Relaxed structures: Sn2Mo2S7Se

A uniaxial stress strained Sn2Mo2S7Se along [11-20]. Positive strain is tensile. The atoms and the rest of the lattice relaxed, so that the only stress is the imposed one.

Sn2Mo2S7Se (P3m1), relaxed in LDA (CP2K):
{"group": "P3m1", "cell": {"a": 3.341, "c": 23.705}, "sites": [["Mo", "1b", "1/3", "2/3", 0.3785], ["Mo", "1c", "2/3", "1/3", 0.6241], ["S", "1b", "1/3", "2/3", 0.199], ["S", "1b", "1/3", "2/3", 0.5613], ["S", "1b", "1/3", "2/3", 0.687], ["S", "1c", "2/3", "1/3", 0.3156], ["S", "1c", "2/3", "1/3", 0.4414], ["S", "1c", "2/3", "1/3", 0.8015], ["S", "1c", "2/3", "1/3", 0.9398], ["Se", "1b", "1/3", "2/3", 0.0509], ["Sn", "1b", "1/3", "2/3", 0.8703], ["Sn", "1c", "2/3", "1/3", 0.1308]]}

Sn2Mo2S7Se (P3m1), +0.5% uniaxial strain along [11-20], relaxed in PBE+D3(BJ) (VASP):
{"group": "Cm", "cell": {"a": 5.825, "b": 3.385, "c": 24.107, "beta": 90.05}, "sites": [["Mo", "2a", 0.1664, 0.5, 0.3766], ["Mo", "2a", 0.3339, 0, 0.6211], ["S", "2a", 0.1664, 0.5, 0.0613], ["S", "2a", 0.1673, 0.5, 0.5591], ["S", "2a", 0.1678, 0.5, 0.6832], ["S", "2a", 0.1678, 0.5, 0.1983], ["S", "2a", 0.3325, 0, 0.3145], ["S", "2a", 0.333, 0, 0.4387], ["S", "2a", 0.3334, 0, 0.8009], ["Se", "2a", 0.3315, 0, 0.9476], ["Sn", "2a", 0.1671, 0.5, 0.8687], ["Sn", "2a", 0.333, 0, 0.1301]]}

Sn2Mo2S7Se (P3m1), +0.5% uniaxial strain along [11-20], relaxed in LDA (CP2K):
{"group": "Cm", "cell": {"a": 5.779, "b": 3.358, "c": 23.673, "beta": 90.07}, "sites": [["Mo", "2a", 0.1663, 0.5, 0.3759], ["Mo", "2a", 0.3341, 0, 0.6216], ["S", "2a", 0.166, 0.5, 0.06], ["S", "2a", 0.1675, 0.5, 0.5588], ["S", "2a", 0.1675, 0.5, 0.1983], ["S", "2a", 0.168, 0.5, 0.6846], ["S", "2a", 0.3324, 0, 0.3129], ["S", "2a", 0.333, 0, 0.4387], ["S", "2a", 0.3337, 0, 0.8011], ["Se", "2a", 0.3314, 0, 0.9491], ["Sn", "2a", 0.1673, 0.5, 0.8694], ["Sn", "2a", 0.3328, 0, 0.1296]]}

Sn2Mo2S7Se (P3m1), +1% uniaxial strain along [11-20], relaxed in PBE+D3(BJ) (VASP):
{"group": "Cm", "cell": {"a": 5.816, "b": 3.402, "c": 24.086, "beta": 90.12}, "sites": [["Mo", "2a", 0.166, 0.5, 0.3766], ["Mo", "2a", 0.3352, 0, 0.6212], ["S", "2a", 0.165, 0.5, 0.0612], ["S", "2a", 0.1686, 0.5, 0.5592], ["S", "2a", 0.169, 0.5, 0.1981], ["S", "2a", 0.1696, 0.5, 0.6833], ["S", "2a", 0.3316, 0, 0.3145], ["S", "2a", 0.3325, 0, 0.4386], ["S", "2a", 0.334, 0, 0.8009], ["Se", "2a", 0.3286, 0, 0.9476], ["Sn", "2a", 0.1677, 0.5, 0.8687], ["Sn", "2a", 0.3323, 0, 0.13]]}

Sn2Mo2S7Se (P3m1), +1% uniaxial strain along [11-20], relaxed in LDA (CP2K):
{"group": "Cm", "cell": {"a": 5.77, "b": 3.374, "c": 23.644, "beta": 90.18}, "sites": [["Mo", "2a", 0.1668, 0.5, 0.3759], ["Mo", "2a", 0.3383, 0, 0.6218], ["S", "2a", 0.1599, 0.5, 0.0598], ["S", "2a", 0.1675, 0.5, 0.1982], ["S", "2a", 0.1715, 0.5, 0.5589], ["S", "2a", 0.1731, 0.5, 0.6847], ["S", "2a", 0.3321, 0, 0.3129], ["S", "2a", 0.3337, 0, 0.4387], ["S", "2a", 0.3352, 0, 0.8012], ["Se", "2a", 0.3253, 0, 0.9491], ["Sn", "2a", 0.1675, 0.5, 0.8695], ["Sn", "2a", 0.3291, 0, 0.1294]]}

Sn2Mo2S7Se (P3m1), +1.5% uniaxial strain along [11-20], relaxed in PBE+D3(BJ) (VASP):
{"group": "Cm", "cell": {"a": 5.806, "b": 3.419, "c": 24.064, "beta": 90.31}, "sites": [["Mo", "2a", 0.1655, 0.5, 0.3766], ["Mo", "2a", 0.3391, 0, 0.6213], ["S", "2a", 0.1591, 0.5, 0.061], ["S", "2a", 0.17, 0.5, 0.198], ["S", "2a", 0.1719, 0.5, 0.5593], ["S", "2a", 0.1746, 0.5, 0.6834], ["S", "2a", 0.33, 0, 0.3145], ["S", "2a", 0.3326, 0, 0.4386], ["S", "2a", 0.3369, 0, 0.801], ["Se", "2a", 0.3221, 0, 0.9476], ["Sn", "2a", 0.169, 0.5, 0.8688], ["Sn", "2a", 0.3292, 0, 0.1298]]}

Sn2Mo2S7Se (P3m1), +1.5% uniaxial strain along [11-20], other dimensions held, relaxed in PBE+D3(BJ) (VASP):
{"group": "Cm", "cell": {"a": 5.834, "b": 3.419, "c": 24.129, "beta": 90.0}, "sites": [["Mo", "2a", 0.1661, 0.5, 0.6234], ["Mo", "2a", 0.3351, 0, 0.3787], ["S", "2a", 0.1645, 0.5, 0.9388], ["S", "2a", 0.169, 0.5, 0.4405], ["S", "2a", 0.1691, 0.5, 0.3169], ["S", "2a", 0.1704, 0.5, 0.8022], ["S", "2a", 0.3321, 0, 0.5616], ["S", "2a", 0.3322, 0, 0.6853], ["S", "2a", 0.3344, 0, 0.1987], ["Se", "2a", 0.327, 0, 0.0526], ["Sn", "2a", 0.1674, 0.5, 0.1311], ["Sn", "2a", 0.3326, 0, 0.8702]]}

Sn2Mo2S7Se (P3m1), +1.5% uniaxial strain along [11-20], other dimensions held, relaxed in LDA (CP2K):
{"group": "Cm", "cell": {"a": 5.787, "b": 3.391, "c": 23.706, "beta": 90.0}, "sites": [["Mo", "2a", 0.1677, 0.5, 0.6241], ["Mo", "2a", 0.3381, 0, 0.3781], ["S", "2a", 0.1583, 0.5, 0.9402], ["S", "2a", 0.1708, 0.5, 0.8023], ["S", "2a", 0.1721, 0.5, 0.4406], ["S", "2a", 0.1721, 0.5, 0.3155], ["S", "2a", 0.3337, 0, 0.5616], ["S", "2a", 0.3337, 0, 0.6868], ["S", "2a", 0.3352, 0, 0.1983], ["Se", "2a", 0.322, 0, 0.0513], ["Sn", "2a", 0.1664, 0.5, 0.1303], ["Sn", "2a", 0.3298, 0, 0.8708]]}
